Relaxed structures: Nb2Pt3

In Nb2Pt3, one Pt atom in 21 (next to 8 Nb and 4 Pt) was replaced by Fe, Ag or Au. All runs used one cell of 35 atoms, in which the atoms and the lattice relaxed.

Nb2Pt3 (C2/m), relaxed in r2SCAN:
{"group": "C2/m", "cell": {"a": 4.891, "b": 14.292, "c": 2.801, "beta": 124.9}, "sites": [["Nb", "4g", 0, 0.3934, 0], ["Pt", "2a", 0, 0, 0], ["Pt", "4g", 0, 0.1977, 0]]}

Nb2Pt3 (C2/m), relaxed in PBEsol:
{"group": "C2/m", "cell": {"a": 4.869, "b": 14.158, "c": 2.784, "beta": 124.86}, "sites": [["Nb", "4g", 0, 0.3939, 0], ["Pt", "2a", 0, 0, 0], ["Pt", "4g", 0, 0.1978, 0]]}

Nb2Pt3 (C2/m), relaxed in HSE06:
{"group": "C2/m", "cell": {"a": 4.871, "b": 14.253, "c": 2.783, "beta": 124.79}, "sites": [["Nb", "4g", 0, 0.3931, 0], ["Pt", "2a", 0, 0, 0], ["Pt", "4g", 0, 0.1977, 0]]}

Nb2Pt3 (C2/m), relaxed in HISS:
{"group": "C2/m", "cell": {"a": 4.86, "b": 14.234, "c": 2.771, "beta": 124.71}, "sites": [["Nb", "4g", 0, 0.393, 0], ["Pt", "2a", 0, 0, 0], ["Pt", "4g", 0, 0.1978, 0]]}

Fe substituting for Pt (next to 8 Nb and 4 Pt) in Nb2Pt3 (C2/m), 1 in 21, relaxed in r2SCAN:
{"group": "C2/m", "cell": {"a": 9.3, "b": 14.291, "c": 8.446, "beta": 95.95}, "sites": [["Fe", "2a", 0, 0, 0], ["Nb", "4g", 0, 0.3954, 0], ["Nb", "8j", 0.0707, 0.1051, 0.2802], ["Nb", "8j", 0.143, 0.3929, 0.5721], ["Nb", "8j", 0.2103, 0.1045, 0.8598], ["Pt", "4g", 0, 0.1956, 0], ["Pt", "4i", 0.0723, 0.5, 0.2863], ["Pt", "4i", 0.1435, 0, 0.567], ["Pt", "4i", 0.2157, 0.5, 0.8563], ["Pt", "8j", 0.0729, 0.3024, 0.2847], ["Pt", "8j", 0.1422, 0.1971, 0.571], ["Pt", "8j", 0.2122, 0.3019, 0.8573]]}

Fe substituting for Pt (next to 8 Nb and 4 Pt) in Nb2Pt3 (C2/m), 1 in 21, relaxed in PBEsol:
{"group": "C2/m", "cell": {"a": 9.245, "b": 14.154, "c": 8.416, "beta": 96.09}, "sites": [["Fe", "2a", 0, 0, 0], ["Nb", "4g", 0, 0.3954, 0], ["Nb", "8j", 0.0706, 0.1047, 0.2804], ["Nb", "8j", 0.1433, 0.3936, 0.5722], ["Nb", "8j", 0.2102, 0.1042, 0.8597], ["Pt", "4g", 0, 0.1962, 0], ["Pt", "4i", 0.072, 0.5, 0.2861], ["Pt", "4i", 0.1432, 0, 0.5685], ["Pt", "4i", 0.216, 0.5, 0.8571], ["Pt", "8j", 0.0727, 0.3025, 0.2849], ["Pt", "8j", 0.1423, 0.1973, 0.571], ["Pt", "8j", 0.2126, 0.3019, 0.8573]]}

Fe substituting for Pt (next to 8 Nb and 4 Pt) in Nb2Pt3 (C2/m), 1 in 21, relaxed in HSE06:
{"group": "C2/m", "cell": {"a": 9.256, "b": 14.26, "c": 8.416, "beta": 96.03}, "sites": [["Fe", "2a", 0, 0, 0], ["Nb", "4g", 0, 0.3955, 0], ["Nb", "8j", 0.0709, 0.1058, 0.2804], ["Nb", "8j", 0.1421, 0.3924, 0.5717], ["Nb", "8j", 0.2113, 0.1048, 0.8602], ["Pt", "4g", 0, 0.1951, 0], ["Pt", "4i", 0.0733, 0.5, 0.2857], ["Pt", "4i", 0.1438, 0, 0.5649], ["Pt", "4i", 0.2147, 0.5, 0.8537], ["Pt", "8j", 0.073, 0.3022, 0.2843], ["Pt", "8j", 0.1421, 0.1969, 0.5711], ["Pt", "8j", 0.2122, 0.302, 0.8573]]}

Ag substituting for Pt (next to 8 Nb and 4 Pt) in Nb2Pt3 (C2/m), 1 in 21, relaxed in r2SCAN:
{"group": "C2/m", "cell": {"a": 9.321, "b": 14.321, "c": 8.508, "beta": 96.22}, "sites": [["Ag", "2a", 0, 0, 0], ["Nb", "4g", 0, 0.3938, 0], ["Nb", "8j", 0.0727, 0.1077, 0.2896], ["Nb", "8j", 0.1421, 0.3938, 0.571], ["Nb", "8j", 0.2177, 0.108, 0.8566], ["Pt", "4g", 0, 0.1974, 0], ["Pt", "4i", 0.0729, 0.5, 0.2869], ["Pt", "4i", 0.1407, 0, 0.5764], ["Pt", "4i", 0.2131, 0.5, 0.8548], ["Pt", "8j", 0.0706, 0.3022, 0.2854], ["Pt", "8j", 0.143, 0.1981, 0.5721], ["Pt", "8j", 0.2161, 0.3031, 0.8574]]}

Ag substituting for Pt (next to 8 Nb and 4 Pt) in Nb2Pt3 (C2/m), 1 in 21, relaxed in PBEsol:
{"group": "C2/m", "cell": {"a": 9.267, "b": 14.18, "c": 8.474, "beta": 96.35}, "sites": [["Ag", "2a", 0, 0, 0], ["Nb", "4g", 0, 0.3941, 0], ["Nb", "8j", 0.0724, 0.1071, 0.289], ["Nb", "8j", 0.1422, 0.3942, 0.5711], ["Nb", "8j", 0.2171, 0.1073, 0.8565], ["Pt", "4g", 0, 0.1978, 0], ["Pt", "4i", 0.0726, 0.5, 0.2864], ["Pt", "4i", 0.1415, 0, 0.5746], ["Pt", "4i", 0.213, 0.5, 0.8554], ["Pt", "8j", 0.0707, 0.3022, 0.2856], ["Pt", "8j", 0.1431, 0.1981, 0.5719], ["Pt", "8j", 0.2159, 0.303, 0.8574]]}

Ag substituting for Pt (next to 8 Nb and 4 Pt) in Nb2Pt3 (C2/m), 1 in 21, relaxed in HSE06:
{"group": "C2/m", "cell": {"a": 9.275, "b": 14.288, "c": 8.478, "beta": 96.29}, "sites": [["Ag", "2a", 0, 0, 0], ["Nb", "4g", 0, 0.3937, 0], ["Nb", "8j", 0.0732, 0.1083, 0.2904], ["Nb", "8j", 0.142, 0.3934, 0.571], ["Nb", "8j", 0.2185, 0.1086, 0.8568], ["Pt", "4g", 0, 0.1975, 0], ["Pt", "4i", 0.0733, 0.5, 0.2873], ["Pt", "4i", 0.1396, 0, 0.5788], ["Pt", "4i", 0.2129, 0.5, 0.8537], ["Pt", "8j", 0.0705, 0.3022, 0.2853], ["Pt", "8j", 0.1429, 0.1981, 0.5724], ["Pt", "8j", 0.2164, 0.3032, 0.8573]]}

Au substituting for Pt (next to 8 Nb and 4 Pt) in Nb2Pt3 (C2/m), 1 in 21, relaxed in r2SCAN:
{"group": "C2/m", "cell": {"a": 9.314, "b": 14.31, "c": 8.517, "beta": 96.33}, "sites": [["Au", "2a", 0, 0, 0], ["Nb", "4g", 0, 0.3932, 0], ["Nb", "8j", 0.0719, 0.1075, 0.2887], ["Nb", "8j", 0.1425, 0.3936, 0.5712], ["Nb", "8j", 0.2166, 0.1076, 0.8562], ["Pt", "4g", 0, 0.1985, 0], ["Pt", "4i", 0.072, 0.5, 0.2861], ["Pt", "4i", 0.142, 0, 0.574], ["Pt", "4i", 0.2129, 0.5, 0.8559], ["Pt", "8j", 0.0707, 0.3022, 0.2858], ["Pt", "8j", 0.1431, 0.198, 0.5718], ["Pt", "8j", 0.2156, 0.3028, 0.8573]]}

Au substituting for Pt (next to 8 Nb and 4 Pt) in Nb2Pt3 (C2/m), 1 in 21, relaxed in PBEsol:
{"group": "C2/m", "cell": {"a": 9.263, "b": 14.171, "c": 8.481, "beta": 96.44}, "sites": [["Au", "2a", 0, 0, 0], ["Nb", "4g", 0, 0.3936, 0], ["Nb", "8j", 0.0718, 0.1069, 0.2884], ["Nb", "8j", 0.1425, 0.3941, 0.5712], ["Nb", "8j", 0.2164, 0.107, 0.8562], ["Pt", "4g", 0, 0.1986, 0], ["Pt", "4i", 0.0719, 0.5, 0.2859], ["Pt", "4i", 0.1423, 0, 0.5733], ["Pt", "4i", 0.213, 0.5, 0.8562], ["Pt", "8j", 0.0707, 0.3022, 0.2859], ["Pt", "8j", 0.1431, 0.198, 0.5717], ["Pt", "8j", 0.2155, 0.3027, 0.8572]]}

Au substituting for Pt (next to 8 Nb and 4 Pt) in Nb2Pt3 (C2/m), 1 in 21, relaxed in HSE06:
{"group": "C2/m", "cell": {"a": 9.267, "b": 14.269, "c": 8.489, "beta": 96.44}, "sites": [["Au", "2a", 0, 0, 0], ["Nb", "4g", 0, 0.3929, 0], ["Nb", "8j", 0.0721, 0.1079, 0.289], ["Nb", "8j", 0.1425, 0.3933, 0.5712], ["Nb", "8j", 0.2169, 0.1081, 0.8563], ["Pt", "4g", 0, 0.1985, 0], ["Pt", "4i", 0.072, 0.5, 0.2863], ["Pt", "4i", 0.1417, 0, 0.5749], ["Pt", "4i", 0.2129, 0.5, 0.8555], ["Pt", "8j", 0.0706, 0.3022, 0.2858], ["Pt", "8j", 0.1431, 0.198, 0.5719], ["Pt", "8j", 0.2158, 0.3029, 0.8572]]}

Au substituting for Pt (next to 8 Nb and 4 Pt) in Nb2Pt3 (C2/m), 1 in 21, relaxed in HISS:
{"group": "C2/m", "cell": {"a": 9.235, "b": 14.245, "c": 8.475, "beta": 96.53}, "sites": [["Au", "2a", 0, 0, 0], ["Nb", "4g", 0, 0.3929, 0], ["Nb", "8j", 0.0723, 0.108, 0.2892], ["Nb", "8j", 0.1427, 0.3932, 0.5713], ["Nb", "8j", 0.2171, 0.1082, 0.8563], ["Pt", "4g", 0, 0.1985, 0], ["Pt", "4i", 0.0719, 0.5, 0.2864], ["Pt", "4i", 0.1416, 0, 0.5754], ["Pt", "4i", 0.2131, 0.5, 0.8555], ["Pt", "8j", 0.0706, 0.3022, 0.2858], ["Pt", "8j", 0.143, 0.1981, 0.5721], ["Pt", "8j", 0.2158, 0.3028, 0.8573]]}
